SrMgAu2 (P4/mmm)

This crystal was derived from CaMgAu2 (P4/mmm) by replacing Ca by Sr.

How was it computed?
The geometry is from r2SCAN (our DFT code, 500 eV cutoff) under symmetry constraints. Values from the hybrid HSE06 (our DFT code) follow a separate relaxation.

Computing times, on virtual CPUs of a shared AMD EPYC server
Method | k-points | One run
r2SCAN (our DFT code) | 11×11×5 | 22 s on 1 CPU
r2SCAN (VASP) | 11×11×5 | not given
MS-B86bl (VASP) | 11×11×5 | not given
r2SCAN+SOC (our DFT code) | 11×11×5 | 56 s on 1 CPU
HSE06 (our DFT code) | 9×9×4 | 62 s on 2 CPUs
One run is the wall time to compute the 4-atom cell from scratch, at fixed geometry with those k-points, plus any analysis of its bands, orbitals and charges, which differs between methods.

The plasma energy is the unscreened one, from the bands' slopes on the Fermi surface, which was sampled on a fine grid of its own, and not on the k-mesh. It is not the plasmon's energy, which is shifted by transitions between bands. Among metals that have been measured, Drude fits to optical data mostly come within 10% of such values for simple and noble metals. They are up to about 40% lower for transition metals and their compounds, and lower still for strongly correlated ones. The mean over directions is a root mean square. Spin-orbit coupling can matter with Au: in tests on metals with 5d elements, it lowered the plasma energy by 5% typically and 17% at most. The product ρλ of resistivity and mean free path follows from the Fermi surface alone, which was sampled on a fine grid of its own, and not on the k-mesh. It assumes one mean free path λ for all electrons, and gives neither ρ nor λ by itself. The smaller it is, the less resistivity a thin film's or wire's surfaces add. As a guide to real films it is rough: among metals that have been measured, fits to resistivity against thickness match it for some, and are larger for most, at times tenfold. The mean over directions is a harmonic one. Spin-orbit coupling can matter with Au: in tests on W and Pt, it raised ρλ by 10 to 25%. HSE06 tends to make a metal's bands too wide and its moments too large, so a GGA is often nearer to measurement.

Where are the atoms?
data_SrMgAu2
_symmetry_space_group_name_H-M 'P4/mmm'
_symmetry_Int_Tables_number 123
_cell_length_a 3.567
_cell_length_b 3.567
_cell_length_c 7.085
_cell_angle_alpha 90
_cell_angle_beta 90
_cell_angle_gamma 90
loop_
_atom_site_label
_atom_site_fract_x
_atom_site_fract_y
_atom_site_fract_z
Mg1 0 0 0.5
Sr1 0 0 0
Au1 0.5 0.5 0.2981

What is known of its stability?
At 0 K, PBEsol in our DFT code finds no imaginary vibration at the zone centre, though the machine-learned potential PET-OMat-S finds it unstable, with imaginary vibration in a supercell of 16 atoms (down to 25i cm⁻¹).

What does the calculation predict?
Property | r2SCAN | HSE06
Formation energy (eV/atom) | −0.649 | −0.575
Volume per atom (Å³) | 22.53 | 23.00
Drude plasma energy (mean over directions), in eV | 6.42 | n/a
Resistivity times mean free path, ρλ (mean over directions), in 10⁻¹⁶ Ω m² | 11.3 | n/a

It has no band gap in r2SCAN. It has none in HSE06 either.